Relaxed structures: TeSeO4

In TeSeO4, a fraction x of the Se atoms was replaced by S. Every composition used one cell of 12 atoms with 2 of these sites, and the atoms and the lattice relaxed.

TeSeO4 (Ima2), relaxed in HSE06 (VASP):
{"group": "Ima2", "cell": {"a": 6.729, "b": 12.677, "c": 4.518}, "sites": [["O", "4b", 0.25, 0.0064, 0.9337], ["O", "4b", 0.25, 0.2038, 0.8615], ["O", "8c", 0.0623, 0.642, 0.7404], ["Se", "4b", 0.25, 0.6249, 0.4882], ["Te", "4b", 0.25, 0.1412, 0.2394]]}

Te2SeSO8 (Cm), relaxed in HSE06 (VASP):
{"group": "Cm", "cell": {"a": 13.15, "b": 6.638, "c": 4.515, "beta": 108.19}, "sites": [["O", "2a", 0.0661, 0, 0.6796], ["O", "2a", 0.1601, 0, 0.2652], ["O", "2a", 0.3601, 0, 0.5257], ["O", "2a", 0.3628, 0.5, 0.5623], ["O", "4b", 0.0005, 0.312, 0.9934], ["O", "4b", 0.2223, 0.3227, 0.7013], ["S", "2a", 0.2437, 0.5, 0.5061], ["Se", "2a", 0.492, 0, 0.7277], ["Te", "2a", 0.0032, 0, 0.0023], ["Te", "2a", 0.2239, 0, 0.6995]]}

Te2SeSO8 (Cm), relaxed in PBEsol (VASP):
{"group": "Cm", "cell": {"a": 13.038, "b": 6.69, "c": 4.339, "beta": 107.64}, "sites": [["O", "2a", 0.063, 0, 0.655], ["O", "2a", 0.1632, 0, 0.2459], ["O", "2a", 0.3603, 0.5, 0.5393], ["O", "2a", 0.3622, 0, 0.5081], ["O", "4b", 0.0004, 0.3126, 0.0115], ["O", "4b", 0.2224, 0.3231, 0.719], ["S", "2a", 0.2402, 0.5, 0.5017], ["Se", "2a", 0.4956, 0, 0.7293], ["Te", "2a", 0.0011, 0, 0.0086], ["Te", "2a", 0.226, 0, 0.7087]]}

TeSO4 (Ima2), relaxed in HSE06 (VASP):
{"group": "Ima2", "cell": {"a": 6.547, "b": 12.361, "c": 4.526}, "sites": [["O", "4b", 0.25, 0.2023, 0.6417], ["O", "4b", 0.25, 0.5032, 0.0663], ["O", "8c", 0.0718, 0.636, 0.7681], ["S", "4b", 0.25, 0.6221, 0.9879], ["Te", "4b", 0.25, 0.1389, 0.2641]]}

TeSO4 (Ima2), relaxed in PBEsol (VASP):
{"group": "Ima2", "cell": {"a": 6.601, "b": 12.298, "c": 4.362}, "sites": [["O", "4b", 0.25, 0.1992, 0.8367], ["O", "4b", 0.25, 0.5057, 0.4148], ["O", "8c", 0.0721, 0.6354, 0.7489], ["S", "4b", 0.25, 0.6253, 0.5122], ["Te", "4b", 0.25, 0.1368, 0.2424]]}
